Relaxed structures: Pb3Ge5Se2Te6

A uniaxial stress strained Pb3Ge5Se2Te6 along [100]. Positive strain is tensile. Indices refer to the conventional cell of the ordered crystal (Cm). On the hexagonal axes of the simpler crystal in which Ge and Se aren't told apart, [100] is of the type <10-10>. The atoms and the rest of the lattice relaxed, so that the only stress is the imposed one.

Pb3Ge5Se2Te6 (Cm), relaxed in r2SCAN (VASP):
{"group": "Cm", "cell": {"a": 7.914, "b": 4.278, "c": 28.185, "beta": 92.93}, "sites": [["Ge", "2a", 0.0134, 0.5, 0.5007], ["Ge", "2a", 0.147, 0, 0.3811], ["Ge", "2a", 0.1488, 0.5, 0.8564], ["Ge", "2a", 0.2688, 0.5, 0.2614], ["Ge", "2a", 0.2816, 0, 0.7508], ["Pb", "2a", 0.3652, 0, 0.1306], ["Pb", "2a", 0.3662, 0.5, 0.6332], ["Pb", "2a", 0.4859, 0.5, 0.9887], ["Se", "2a", 0.0182, 0.5, 0.6922], ["Se", "2a", 0.3972, 0.5, 0.8004], ["Te", "2a", 0.0303, 0, 0.1984], ["Te", "2a", 0.1429, 0, 0.5579], ["Te", "2a", 0.148, 0.5, 0.0565], ["Te", "2a", 0.2717, 0, 0.9145], ["Te", "2a", 0.2779, 0.5, 0.4382], ["Te", "2a", 0.4059, 0, 0.3179]]}

Pb3Ge5Se2Te6 (Cm), -1% uniaxial strain along [100], relaxed in r2SCAN (VASP):
{"group": "Cm", "cell": {"a": 7.842, "b": 4.282, "c": 28.241, "beta": 93.13}, "sites": [["Ge", "2a", 0.0122, 0.5, 0.5007], ["Ge", "2a", 0.1456, 0, 0.3812], ["Ge", "2a", 0.1477, 0.5, 0.8564], ["Ge", "2a", 0.2668, 0.5, 0.2616], ["Ge", "2a", 0.2811, 0, 0.7508], ["Pb", "2a", 0.3645, 0, 0.1308], ["Pb", "2a", 0.3663, 0.5, 0.6332], ["Pb", "2a", 0.4856, 0.5, 0.9887], ["Se", "2a", 0.0195, 0.5, 0.6922], ["Se", "2a", 0.3978, 0.5, 0.8003], ["Te", "2a", 0.0309, 0, 0.1987], ["Te", "2a", 0.1441, 0, 0.5577], ["Te", "2a", 0.1489, 0.5, 0.0565], ["Te", "2a", 0.2726, 0, 0.9143], ["Te", "2a", 0.2787, 0.5, 0.4382], ["Te", "2a", 0.4066, 0, 0.318]]}

Pb3Ge5Se2Te6 (Cm), -1% uniaxial strain along [100], relaxed in PBEsol (Quantum ESPRESSO):
{"group": "Cm", "cell": {"a": 7.387, "b": 4.239, "c": 28.133, "beta": 94.64}, "sites": [["Ge", "2a", 0.1261, 0.5, 0.8544], ["Ge", "2a", 0.1266, 0, 0.3811], ["Ge", "2a", 0.2477, 0.5, 0.2618], ["Ge", "2a", 0.2658, 0, 0.7501], ["Ge", "2a", 0.4971, 0, 0.5006], ["Pb", "2a", 0.3619, 0, 0.1304], ["Pb", "2a", 0.3697, 0.5, 0.6332], ["Pb", "2a", 0.484, 0.5, 0.9869], ["Se", "2a", 0.0376, 0.5, 0.6945], ["Se", "2a", 0.4071, 0.5, 0.8004], ["Te", "2a", 0.0413, 0, 0.2012], ["Te", "2a", 0.1597, 0, 0.5575], ["Te", "2a", 0.1601, 0.5, 0.0568], ["Te", "2a", 0.2819, 0, 0.9123], ["Te", "2a", 0.2878, 0.5, 0.4386], ["Te", "2a", 0.4146, 0, 0.3192]]}

Pb3Ge5Se2Te6 (Cm), -0.5% uniaxial strain along [100], relaxed in r2SCAN (VASP):
{"group": "Cm", "cell": {"a": 7.882, "b": 4.281, "c": 28.198, "beta": 93.03}, "sites": [["Ge", "2a", 0.0129, 0.5, 0.5007], ["Ge", "2a", 0.1466, 0, 0.3812], ["Ge", "2a", 0.1481, 0.5, 0.8564], ["Ge", "2a", 0.2682, 0.5, 0.2615], ["Ge", "2a", 0.2814, 0, 0.7508], ["Pb", "2a", 0.3649, 0, 0.1307], ["Pb", "2a", 0.3662, 0.5, 0.6332], ["Pb", "2a", 0.4855, 0.5, 0.9887], ["Se", "2a", 0.0188, 0.5, 0.6922], ["Se", "2a", 0.3972, 0.5, 0.8003], ["Te", "2a", 0.0308, 0, 0.1985], ["Te", "2a", 0.1434, 0, 0.5578], ["Te", "2a", 0.1483, 0.5, 0.0564], ["Te", "2a", 0.2718, 0, 0.9143], ["Te", "2a", 0.2784, 0.5, 0.4382], ["Te", "2a", 0.4065, 0, 0.318]]}

Pb3Ge5Se2Te6 (Cm), -0.5% uniaxial strain along [100], relaxed in PBEsol (Quantum ESPRESSO):
{"group": "Cm", "cell": {"a": 7.425, "b": 4.236, "c": 28.084, "beta": 94.54}, "sites": [["Ge", "2a", 0.1267, 0.5, 0.8545], ["Ge", "2a", 0.1282, 0, 0.381], ["Ge", "2a", 0.2489, 0.5, 0.2617], ["Ge", "2a", 0.2669, 0, 0.7501], ["Ge", "2a", 0.4983, 0, 0.5005], ["Pb", "2a", 0.3621, 0, 0.1303], ["Pb", "2a", 0.3701, 0.5, 0.6331], ["Pb", "2a", 0.4838, 0.5, 0.9869], ["Se", "2a", 0.0368, 0.5, 0.6944], ["Se", "2a", 0.406, 0.5, 0.8005], ["Te", "2a", 0.0408, 0, 0.2011], ["Te", "2a", 0.159, 0, 0.5576], ["Te", "2a", 0.1592, 0.5, 0.0568], ["Te", "2a", 0.2807, 0, 0.9125], ["Te", "2a", 0.2873, 0.5, 0.4386], ["Te", "2a", 0.4142, 0, 0.3192]]}

Pb3Ge5Se2Te6 (Cm), +0.5% uniaxial strain along [100], relaxed in r2SCAN (VASP):
{"group": "Cm", "cell": {"a": 7.962, "b": 4.276, "c": 28.119, "beta": 92.8}, "sites": [["Ge", "2a", 0.0137, 0.5, 0.5007], ["Ge", "2a", 0.1478, 0, 0.3812], ["Ge", "2a", 0.1495, 0.5, 0.8564], ["Ge", "2a", 0.2705, 0.5, 0.2614], ["Ge", "2a", 0.282, 0, 0.7509], ["Pb", "2a", 0.3657, 0.5, 0.6333], ["Pb", "2a", 0.3659, 0, 0.1306], ["Pb", "2a", 0.4861, 0.5, 0.9887], ["Se", "2a", 0.0172, 0.5, 0.6921], ["Se", "2a", 0.3966, 0.5, 0.8004], ["Te", "2a", 0.0303, 0, 0.1982], ["Te", "2a", 0.1418, 0, 0.558], ["Te", "2a", 0.1475, 0.5, 0.0564], ["Te", "2a", 0.2709, 0, 0.9145], ["Te", "2a", 0.2775, 0.5, 0.4383], ["Te", "2a", 0.4061, 0, 0.3179]]}

Pb3Ge5Se2Te6 (Cm), +0.5% uniaxial strain along [100], relaxed in PBEsol (Quantum ESPRESSO):
{"group": "Cm", "cell": {"a": 7.499, "b": 4.231, "c": 27.986, "beta": 94.34}, "sites": [["Ge", "2a", 0.0004, 0.5, 0.5004], ["Ge", "2a", 0.128, 0.5, 0.8545], ["Ge", "2a", 0.1308, 0, 0.3809], ["Ge", "2a", 0.2512, 0.5, 0.2615], ["Ge", "2a", 0.2692, 0, 0.7499], ["Pb", "2a", 0.3624, 0, 0.1303], ["Pb", "2a", 0.3709, 0.5, 0.6331], ["Pb", "2a", 0.4833, 0.5, 0.987], ["Se", "2a", 0.0355, 0.5, 0.6944], ["Se", "2a", 0.404, 0.5, 0.8007], ["Te", "2a", 0.04, 0, 0.201], ["Te", "2a", 0.1575, 0.5, 0.0569], ["Te", "2a", 0.1576, 0, 0.5577], ["Te", "2a", 0.2784, 0, 0.9128], ["Te", "2a", 0.2862, 0.5, 0.4387], ["Te", "2a", 0.4135, 0, 0.3191]]}

Pb3Ge5Se2Te6 (Cm), +1% uniaxial strain along [100], relaxed in r2SCAN (VASP) (doubtful):
{"group": "Cm", "cell": {"a": 8.002, "b": 4.275, "c": 28.074, "beta": 92.7}, "sites": [["Ge", "2a", 0.0142, 0.5, 0.5008], ["Ge", "2a", 0.1481, 0, 0.3812], ["Ge", "2a", 0.1498, 0.5, 0.8564], ["Ge", "2a", 0.2713, 0.5, 0.2613], ["Ge", "2a", 0.2827, 0, 0.7508], ["Pb", "2a", 0.3659, 0.5, 0.6333], ["Pb", "2a", 0.3662, 0, 0.1306], ["Pb", "2a", 0.4861, 0.5, 0.9887], ["Se", "2a", 0.0168, 0.5, 0.692], ["Se", "2a", 0.3959, 0.5, 0.8004], ["Te", "2a", 0.0301, 0, 0.1981], ["Te", "2a", 0.1414, 0, 0.5581], ["Te", "2a", 0.147, 0.5, 0.0563], ["Te", "2a", 0.27, 0, 0.9146], ["Te", "2a", 0.2774, 0.5, 0.4383], ["Te", "2a", 0.406, 0, 0.318]]}

Pb3Ge5Se2Te6 (Cm), +1% uniaxial strain along [100], relaxed in PBEsol (Quantum ESPRESSO):
{"group": "Cm", "cell": {"a": 7.537, "b": 4.23, "c": 27.941, "beta": 94.27}, "sites": [["Ge", "2a", 0.0014, 0.5, 0.5004], ["Ge", "2a", 0.1287, 0.5, 0.8545], ["Ge", "2a", 0.1323, 0, 0.3808], ["Ge", "2a", 0.2525, 0.5, 0.2614], ["Ge", "2a", 0.2701, 0, 0.7499], ["Pb", "2a", 0.3626, 0, 0.1302], ["Pb", "2a", 0.3712, 0.5, 0.6331], ["Pb", "2a", 0.4831, 0.5, 0.987], ["Se", "2a", 0.0349, 0.5, 0.6944], ["Se", "2a", 0.4031, 0.5, 0.8008], ["Te", "2a", 0.0394, 0, 0.2009], ["Te", "2a", 0.1567, 0.5, 0.057], ["Te", "2a", 0.1568, 0, 0.5578], ["Te", "2a", 0.2774, 0, 0.913], ["Te", "2a", 0.2856, 0.5, 0.4388], ["Te", "2a", 0.413, 0, 0.3191]]}

Pb3Ge5Se2Te6 (Cm), +1% uniaxial strain along [100], other dimensions held, relaxed in r2SCAN (VASP):
{"group": "Cm", "cell": {"a": 8.001, "b": 4.278, "c": 28.166, "beta": 92.92}, "sites": [["Ge", "2a", 0.0152, 0.5, 0.5007], ["Ge", "2a", 0.1492, 0, 0.381], ["Ge", "2a", 0.1498, 0.5, 0.8563], ["Ge", "2a", 0.2719, 0.5, 0.2612], ["Ge", "2a", 0.2825, 0, 0.7507], ["Pb", "2a", 0.3663, 0, 0.1304], ["Pb", "2a", 0.3664, 0.5, 0.6332], ["Pb", "2a", 0.486, 0.5, 0.9886], ["Se", "2a", 0.0165, 0.5, 0.6922], ["Se", "2a", 0.3954, 0.5, 0.8005], ["Te", "2a", 0.0298, 0, 0.1982], ["Te", "2a", 0.1412, 0, 0.5583], ["Te", "2a", 0.1465, 0.5, 0.0564], ["Te", "2a", 0.2694, 0, 0.9147], ["Te", "2a", 0.2772, 0.5, 0.4384], ["Te", "2a", 0.4057, 0, 0.318]]}

Pb3Ge5Se2Te6 (Cm), +1% uniaxial strain along [100], other dimensions held, relaxed in PBEsol (Quantum ESPRESSO):
{"group": "Cm", "cell": {"a": 7.537, "b": 4.234, "c": 28.032, "beta": 94.5}, "sites": [["Ge", "2a", 0.002, 0.5, 0.5004], ["Ge", "2a", 0.1289, 0.5, 0.8544], ["Ge", "2a", 0.1328, 0, 0.3808], ["Ge", "2a", 0.2528, 0.5, 0.2614], ["Ge", "2a", 0.2707, 0, 0.7497], ["Pb", "2a", 0.3624, 0, 0.1301], ["Pb", "2a", 0.3715, 0.5, 0.6329], ["Pb", "2a", 0.4829, 0.5, 0.9869], ["Se", "2a", 0.0349, 0.5, 0.6944], ["Se", "2a", 0.4027, 0.5, 0.8009], ["Te", "2a", 0.039, 0, 0.201], ["Te", "2a", 0.1561, 0.5, 0.057], ["Te", "2a", 0.1569, 0, 0.558], ["Te", "2a", 0.2768, 0, 0.9131], ["Te", "2a", 0.2856, 0.5, 0.439], ["Te", "2a", 0.413, 0, 0.3192]]}
